Relaxed structures: BP

In BP, one P atom in 25 was replaced by C, O or Si. All runs used one cell of 50 atoms, in which the atoms and the lattice relaxed.

BP (R3m), relaxed in r2SCAN+rVV10:
{"group": "R3m", "cell": {"a": 3.203, "c": 11.252}, "sites": [["B", "3a", 0, 0, 0], ["P", "3a", 0, 0, 0.3324]]}

BP (R3m), relaxed in rVV10:
{"group": "R3m", "cell": {"a": 3.219, "c": 11.287}, "sites": [["B", "3a", 0, 0, 0.0003], ["P", "3a", 0, 0, 0.3321]]}

C substituting for P in BP (R3m), 1 in 25, spin-polarized, relaxed in r2SCAN+rVV10:
{"group": "R3m", "cell": {"a": 15.908, "c": 11.155}, "sites": [["B", "3a", 0, 0, 0.6022], ["B", "9b", 0.0563, 0.1127, 0.9333], ["B", "9b", 0.0661, 0.5331, 0.933], ["B", "9b", 0.1343, 0.0671, 0.2653], ["B", "9b", 0.2003, 0.4006, 0.6], ["B", "18c", 0.0002, 0.2003, 0.601], ["B", "18c", 0.0046, 0.4035, 0.5998], ["C", "3a", 0, 0, 0.9333], ["P", "9b", 0.0662, 0.5331, 0.2662], ["P", "9b", 0.0668, 0.1335, 0.2636], ["P", "9b", 0.1335, 0.0668, 0.6008], ["P", "9b", 0.1992, 0.3983, 0.932], ["P", "18c", 0.0002, 0.3984, 0.9322], ["P", "18c", 0.1397, 0.4729, 0.5991]]}

C substituting for P in BP (R3m), 1 in 25, spin-polarized, relaxed in rVV10:
{"group": "R3m", "cell": {"a": 15.988, "c": 11.21}, "sites": [["B", "3a", 0, 0, 0.8026], ["B", "9b", 0.0563, 0.1126, 0.1334], ["B", "9b", 0.0661, 0.5331, 0.1332], ["B", "9b", 0.1342, 0.0671, 0.4661], ["B", "9b", 0.2003, 0.4006, 0.7996], ["B", "18c", 0.0003, 0.2003, 0.8014], ["B", "18c", 0.0046, 0.4035, 0.8002], ["C", "3a", 0, 0, 0.1334], ["P", "9b", 0.0661, 0.5331, 0.4661], ["P", "9b", 0.0668, 0.1335, 0.4636], ["P", "9b", 0.1335, 0.0668, 0.8007], ["P", "9b", 0.1992, 0.3983, 0.1325], ["P", "18c", 0.0002, 0.3984, 0.1314], ["P", "18c", 0.1397, 0.4729, 0.7985]]}

O substituting for P in BP (R3m), 1 in 25, spin-polarized, relaxed in r2SCAN+rVV10:
{"group": "R3m", "cell": {"a": 15.874, "c": 11.136}, "sites": [["B", "3a", 0, 0, 0.6028], ["B", "9b", 0.0568, 0.1136, 0.9339], ["B", "9b", 0.0664, 0.5332, 0.9327], ["B", "9b", 0.1341, 0.067, 0.2653], ["B", "9b", 0.2001, 0.4002, 0.6002], ["B", "18c", 0.0001, 0.2005, 0.6005], ["B", "18c", 0.0052, 0.4047, 0.5998], ["O", "3a", 0, 0, 0.9352], ["P", "9b", 0.0659, 0.533, 0.2662], ["P", "9b", 0.0667, 0.1335, 0.2642], ["P", "9b", 0.1338, 0.0669, 0.601], ["P", "9b", 0.1992, 0.3983, 0.9315], ["P", "18c", 0.0004, 0.3979, 0.9318], ["P", "18c", 0.1414, 0.4741, 0.5992]]}

O substituting for P in BP (R3m), 1 in 25, spin-polarized, relaxed in rVV10:
{"group": "R3m", "cell": {"a": 15.959, "c": 11.175}, "sites": [["B", "3a", 0, 0, 0.6024], ["B", "9b", 0.0572, 0.1143, 0.934], ["B", "9b", 0.0665, 0.5332, 0.9328], ["B", "9b", 0.134, 0.067, 0.2658], ["B", "9b", 0.2001, 0.4002, 0.6001], ["B", "18c", 0.0001, 0.2005, 0.6004], ["B", "18c", 0.005, 0.4045, 0.6], ["O", "3a", 0, 0, 0.9355], ["P", "9b", 0.0659, 0.5329, 0.266], ["P", "9b", 0.0667, 0.1334, 0.2645], ["P", "9b", 0.1338, 0.0669, 0.6006], ["P", "9b", 0.1992, 0.3984, 0.9319], ["P", "18c", 0.0004, 0.398, 0.9315], ["P", "18c", 0.1412, 0.4739, 0.5991]]}

Si substituting for P in BP (R3m), 1 in 25, relaxed in r2SCAN+rVV10:
{"group": "R3m", "cell": {"a": 16.045, "c": 11.138}, "sites": [["B", "3a", 0, 0, 0.6073], ["B", "9b", 0.0667, 0.5334, 0.9334], ["B", "9b", 0.0691, 0.1382, 0.9312], ["B", "9b", 0.1332, 0.0666, 0.2659], ["B", "9b", 0.2, 0.4, 0.5996], ["B", "18c", 0.0666, 0.3345, 0.9328], ["B", "18c", 0.1334, 0.4667, 0.2689], ["P", "9b", 0.0663, 0.5332, 0.267], ["P", "9b", 0.0666, 0.1333, 0.2645], ["P", "9b", 0.1334, 0.0667, 0.6031], ["P", "9b", 0.2002, 0.4005, 0.9302], ["P", "18c", 0.0008, 0.2017, 0.9313], ["P", "18c", 0.0673, 0.3334, 0.2658], ["Si", "3a", 0, 0, 0.9267]]}

Si substituting for P in BP (R3m), 1 in 25, relaxed in rVV10:
{"group": "R3m", "cell": {"a": 16.127, "c": 11.199}, "sites": [["B", "3a", 0, 0, 0.8069], ["B", "9b", 0.0667, 0.5334, 0.1335], ["B", "9b", 0.069, 0.138, 0.1323], ["B", "9b", 0.1332, 0.0666, 0.4664], ["B", "9b", 0.2, 0.4, 0.8002], ["B", "18c", 0.0666, 0.3345, 0.1328], ["B", "18c", 0.1335, 0.4667, 0.4689], ["P", "9b", 0.0663, 0.5332, 0.4666], ["P", "9b", 0.0667, 0.1333, 0.4645], ["P", "9b", 0.1334, 0.0667, 0.8023], ["P", "9b", 0.2002, 0.4005, 0.1298], ["P", "18c", 0.0008, 0.2017, 0.1311], ["P", "18c", 0.0673, 0.3334, 0.4653], ["Si", "3a", 0, 0, 0.1282]]}
